Relaxed structures: Ti3VCN3

Films of Ti3VCN3 with (11-20) faces were cut to different thicknesses. Each has the bulk's composition, and bare surfaces. The in-plane lattice was held at the bulk's, and all atoms relaxed.

The (11-20) surface of Ti3VCN3 (R3m), 4.4 Å film, relaxed in r2SCAN:
24
Lattice="9.9009 0.0022 0 -0.8982 5.0833 0 0 0 15.9609" pbc="T T F"
N 8.559 0.64 6.518
N 5.852 1.856 6.523
C 3.249 3.269 6.455
N 0.427 4.431 6.522
Ti 2.241 1.249 6.604
Ti -0.442 2.539 6.634
Ti 6.678 3.704 6.629
V 5.002 0.077 6.764
C 3.598 0.708 7.98
Ti 7.246 1.223 7.98
N 0.904 1.903 7.98
V 4.376 2.639 7.98
N 8.09 3.151 7.98
Ti 1.788 3.849 7.98
N 5.422 4.413 7.98
Ti 8.976 5.067 7.98
V 5.002 0.077 9.196
Ti -0.442 2.539 9.327
Ti 6.678 3.704 9.332
N 8.559 0.64 9.443
Ti 2.241 1.249 9.357
N 5.852 1.856 9.438
N 0.427 4.431 9.439
C 3.249 3.269 9.506

The (11-20) surface of Ti3VCN3 (R3m), 4.4 Å film, relaxed in PBEsol:
24
Lattice="9.8273 0.0008 0 -0.8923 5.0495 0 0 0 15.9609" pbc="T T F"
N 8.485 0.625 6.515
N 5.798 1.852 6.523
C 3.224 3.249 6.454
N 0.429 4.4 6.522
Ti 2.228 1.22 6.608
Ti -0.439 2.517 6.639
Ti 6.632 3.714 6.637
V 4.965 0.073 6.744
C 3.59 0.686 7.98
Ti 7.179 1.229 7.98
N 0.902 1.883 7.98
V 4.364 2.609 7.98
N 8.028 3.134 7.98
Ti 1.782 3.806 7.98
N 5.355 4.401 7.98
Ti 8.911 5.03 7.98
V 4.965 0.073 9.217
Ti -0.439 2.517 9.322
Ti 6.632 3.714 9.324
N 8.485 0.625 9.446
Ti 2.228 1.22 9.353
N 5.798 1.852 9.438
N 0.429 4.4 9.439
C 3.224 3.249 9.506

The (11-20) surface of Ti3VCN3 (R3m), 5.9 Å film, relaxed in r2SCAN:
32
Lattice="9.9009 0.0022 0 -0.8982 5.0833 0 0 0 17.4413" pbc="T T F"
N 8.533 0.633 6.528
N 5.849 1.873 6.546
C 3.244 3.265 6.466
N 0.417 4.433 6.523
Ti 2.242 1.238 6.614
Ti -0.442 2.556 6.628
Ti 6.695 3.78 6.64
V 4.994 0.019 6.794
V 4.451 2.545 7.822
C 3.625 0.666 7.949
Ti 7.201 1.274 7.888
N 0.897 1.896 7.91
N 8.091 3.175 7.917
Ti 1.824 3.826 7.903
Ti 8.986 5.075 7.889
N 5.414 4.431 7.954
N 8.54 0.633 9.524
Ti 2.273 1.285 9.538
N 5.863 1.889 9.487
C 3.175 3.207 9.492
N 0.448 4.438 9.531
V 4.9 0.003 9.619
Ti 9.435 2.533 9.553
Ti 6.752 3.816 9.553
V 4.545 2.561 10.647
Ti 0.007 0.014 10.813
Ti 7.144 1.238 10.801
Ti 1.793 3.78 10.827
N 0.866 1.891 10.919
N 8.084 3.175 10.913
N 5.4 4.414 10.896
C 3.693 0.723 10.975

The (11-20) surface of Ti3VCN3 (R3m), 5.9 Å film, relaxed in PBEsol:
32
Lattice="9.8273 0.0008 0 -0.8923 5.0495 0 0 0 17.4413" pbc="T T F"
N 8.467 0.628 6.527
N 5.799 1.855 6.546
C 3.228 3.25 6.476
N 0.418 4.403 6.523
Ti 2.227 1.226 6.627
Ti -0.446 2.533 6.64
Ti 6.646 3.758 6.651
V 4.959 0.021 6.797
Ti 7.149 1.263 7.914
N 0.896 1.883 7.921
V 4.429 2.531 7.868
N 8.03 3.152 7.929
Ti 1.803 3.797 7.916
Ti 8.918 5.04 7.911
C 3.596 0.659 7.963
N 5.36 4.403 7.971
N 8.476 0.627 9.513
Ti 2.249 1.272 9.525
N 5.806 1.878 9.47
Ti 9.364 2.515 9.531
C 3.15 3.184 9.478
Ti 6.702 3.788 9.528
N 0.45 4.408 9.52
V 4.875 0.006 9.573
V 4.513 2.546 10.644
Ti 0 0.009 10.801
Ti 7.093 1.234 10.79
Ti 1.781 3.751 10.814
N 0.864 1.878 10.918
N 8.021 3.152 10.915
N 5.352 4.38 10.895
C 3.674 0.725 10.965

The (11-20) surface of Ti3VCN3 (R3m), 7.4 Å film, relaxed in r2SCAN:
40
Lattice="9.9009 0.0022 0 -0.8982 5.0833 0 0 0 18.9217" pbc="T T F"
N 8.549 0.654 6.53
N 5.847 1.882 6.507
C 3.217 3.224 6.45
N 0.427 4.438 6.524
Ti 2.252 1.255 6.609
Ti 9.435 2.536 6.637
Ti 6.678 3.746 6.635
V 5.016 0.092 6.772
V 4.419 2.617 7.787
Ti 8.985 5.074 7.85
C 3.654 0.671 7.95
Ti 7.174 1.251 7.904
N 0.899 1.9 7.926
N 8.086 3.167 7.938
Ti 1.802 3.839 7.887
N 5.393 4.425 7.97
N 8.564 0.619 9.461
Ti 2.308 1.305 9.461
N 5.941 1.904 9.461
Ti 9.438 2.519 9.461
C 3.206 3.196 9.461
Ti 6.736 3.775 9.461
N 0.439 4.432 9.461
V 4.058 4.965 9.461
C 3.654 0.671 10.972
Ti 7.174 1.251 11.018
N 0.899 1.9 10.995
N 8.086 3.167 10.984
Ti 1.802 3.839 11.034
N 5.393 4.425 10.952
V 4.419 2.617 11.135
Ti 8.985 5.074 11.072
V 5.016 0.092 12.149
Ti 2.252 1.255 12.312
Ti 9.435 2.536 12.285
Ti 6.678 3.746 12.287
N 8.549 0.654 12.392
N 5.847 1.882 12.415
N 0.427 4.438 12.398
C 3.217 3.224 12.472

The (11-20) surface of Ti3VCN3 (R3m), 7.4 Å film, relaxed in PBEsol:
40
Lattice="9.8273 0.0008 0 -0.8923 5.0495 0 0 0 18.9217" pbc="T T F"
N 8.479 0.638 6.534
N 5.798 1.863 6.517
C 3.2 3.22 6.467
N 0.427 4.407 6.526
Ti 2.234 1.237 6.629
Ti 9.371 2.521 6.656
Ti 6.636 3.735 6.656
V 4.973 0.081 6.787
V 4.398 2.593 7.822
Ti 7.126 1.245 7.915
N 0.896 1.886 7.942
Ti 1.79 3.805 7.909
Ti 8.922 5.038 7.872
C 3.624 0.665 7.973
N 8.024 3.143 7.953
N 5.347 4.4 7.983
N 8.492 0.614 9.461
Ti 2.274 1.289 9.461
N 5.858 1.89 9.461
Ti 9.367 2.499 9.461
C 3.184 3.171 9.461
Ti 6.688 3.756 9.461
N 0.44 4.406 9.461
V 4.033 4.958 9.461
C 3.624 0.665 10.949
N 5.347 4.4 10.938
Ti 7.126 1.245 11.007
N 0.896 1.886 10.98
N 8.024 3.143 10.968
Ti 1.79 3.805 11.012
Ti 8.922 5.038 11.05
V 4.398 2.593 11.1
V 4.973 0.081 12.135
Ti 2.234 1.237 12.292
Ti 9.371 2.521 12.266
Ti 6.636 3.735 12.265
N 8.479 0.638 12.388
N 5.798 1.863 12.405
N 0.427 4.407 12.396
C 3.2 3.22 12.455
